Computed properties of Au10InBi (C2)

The starting structure is that of Au5Sn (R32), with Sn replaced by equal parts of In and Bi in one ordered arrangement.

GPAW relaxed the cell in PBEsol, with GPAW's PBE PAW data sets, plane waves to 550 eV, Gaussian smearing of 0.1 eV. A copy was also relaxed with the machine-learned potential PET-OMat-S.

Computing times, on virtual CPUs of a shared server
Method | k-points | One run
PBEsol (GPAW) | 7×7×4 | 4.5 min on 8 CPUs
r2SCAN (VASP) | 7×7×4 | not given
PET-OMat-S | n/a | under 1 s on 1 CPU
One run is the wall time to compute the 12-atom cell from scratch, at fixed geometry with those k-points, plus any analysis of its bands, orbitals and charges, which differs between methods.

The density of states is a broadened average over interpolated bands, and can be 20% or more from the value at the Fermi level itself. The k-mesh alone can make changes of about 3% in the density of states, so its trend here is hardly resolved.

The crystal is monoclinic (C2). Its primitive cell in POSCAR format:
Au10InBi
1.0
-2.5155 -1.5477 4.8127
2.5155 -1.5477 4.8127
0 9.1064 -0.0033
In Au Bi
1 10 1
Direct
0.5058 0.4942 0.5
0.0051 0.988 0.6584
0.912 0.5796 0.7409
0.4195 0.0851 0.5861
0.3992 0.1115 0.9112
0.5127 0.502 0.8252
0.498 0.4873 0.1748
0.4204 0.088 0.2591
0.8885 0.6008 0.0888
0.9149 0.5805 0.4139
0.012 0.9949 0.3416
0.012 0.988 0

At 0 K, PET-OMat-S finds no imaginary vibration in a supercell of 48 atoms.

Property | Method and value
Formation energy (eV/atom) | PBEsol gives −0.042, PET-OMat-S gives −0.039
Volume per atom (Å³) | PBEsol gives 18.37, PET-OMat-S gives 19.26
Bulk modulus (GPa) | PET-OMat-S gives 110
Density of states within 0.4 eV of E_F (states/eV per atom) | PBEsol gives 0.30

It has no band gap in PBEsol.